Relaxed structures: ZnSiP2

In ZnSiP2, every Zn atom was replaced by Mg or Cd. Each began in the structure of ZnSiP2, and the atoms and the lattice relaxed within its symmetry.

MgSiP2 (Pna21), relaxed in HSE06:
{"group": "Pna2_1", "cell": {"a": 6.571, "b": 8.036, "c": 6.339}, "sites": [["Mg", "4a", 0.0881, 0.1203, 0.9971], ["P", "4a", 0.0524, 0.6072, 0.3567], ["P", "4a", 0.1034, 0.1458, 0.3973], ["Si", "4a", 0.0691, 0.6261, 0.0011]]}

MgSiP2 (Pna21), relaxed in r2SCAN:
{"group": "Pna2_1", "cell": {"a": 6.574, "b": 8.039, "c": 6.349}, "sites": [["Mg", "4a", 0.0884, 0.1204, 0.9973], ["P", "4a", 0.0523, 0.6073, 0.3567], ["P", "4a", 0.1029, 0.1458, 0.397], ["Si", "4a", 0.0694, 0.626, 0.0012]]}

CdSiP2 (Pna21), relaxed in HSE06:
{"group": "Pna2_1", "cell": {"a": 6.639, "b": 7.983, "c": 6.436}, "sites": [["Cd", "4a", 0.0891, 0.1221, 0.0023], ["P", "4a", 0.0547, 0.6056, 0.3511], ["P", "4a", 0.1068, 0.1454, 0.3992], ["Si", "4a", 0.0677, 0.6262, 0.9996]]}

CdSiP2 (Pna21), relaxed in PBEsol:
{"group": "Pna2_1", "cell": {"a": 6.614, "b": 7.913, "c": 6.407}, "sites": [["Cd", "4a", 0.0897, 0.122, 0.0028], ["P", "4a", 0.0564, 0.6077, 0.3527], ["P", "4a", 0.1051, 0.1432, 0.3972], ["Si", "4a", 0.0687, 0.6263, 0.9996]]}

CdSiP2 (Pna21), relaxed in r2SCAN:
{"group": "Pna2_1", "cell": {"a": 6.636, "b": 7.98, "c": 6.44}, "sites": [["Cd", "4a", 0.0886, 0.1221, 0.0025], ["P", "4a", 0.0551, 0.6058, 0.3512], ["P", "4a", 0.1065, 0.1453, 0.3988], ["Si", "4a", 0.0679, 0.6261, 0.9997]]}

CdSiP2 (Pna21), held on the lattice of ZnSiP2, relaxed in HSE06:
{"group": "Pna2_1", "cell": {"a": 6.474, "b": 7.606, "c": 6.215}, "sites": [["Cd", "4a", 0.088, 0.1186, 0.0027], ["P", "4a", 0.0585, 0.6095, 0.3529], ["P", "4a", 0.1104, 0.1448, 0.3964], ["Si", "4a", 0.0668, 0.626, 0.0002]]}

CdSiP2 (Pna21), held on the lattice of ZnSiP2, relaxed in PBEsol:
{"group": "Pna2_1", "cell": {"a": 6.437, "b": 7.533, "c": 6.177}, "sites": [["Cd", "4a", 0.089, 0.1159, 0.0029], ["P", "4a", 0.0594, 0.6132, 0.3547], ["P", "4a", 0.1102, 0.1443, 0.3941], ["Si", "4a", 0.0668, 0.6251, 0.0005]]}

CdSiP2 (Pna21), held on the lattice of ZnSiP2, relaxed in r2SCAN:
{"group": "Pna2_1", "cell": {"a": 6.458, "b": 7.568, "c": 6.202}, "sites": [["Cd", "4a", 0.0872, 0.118, 0.003], ["P", "4a", 0.0597, 0.6102, 0.353], ["P", "4a", 0.1109, 0.1449, 0.3957], ["Si", "4a", 0.0666, 0.6257, 0.0005]]}
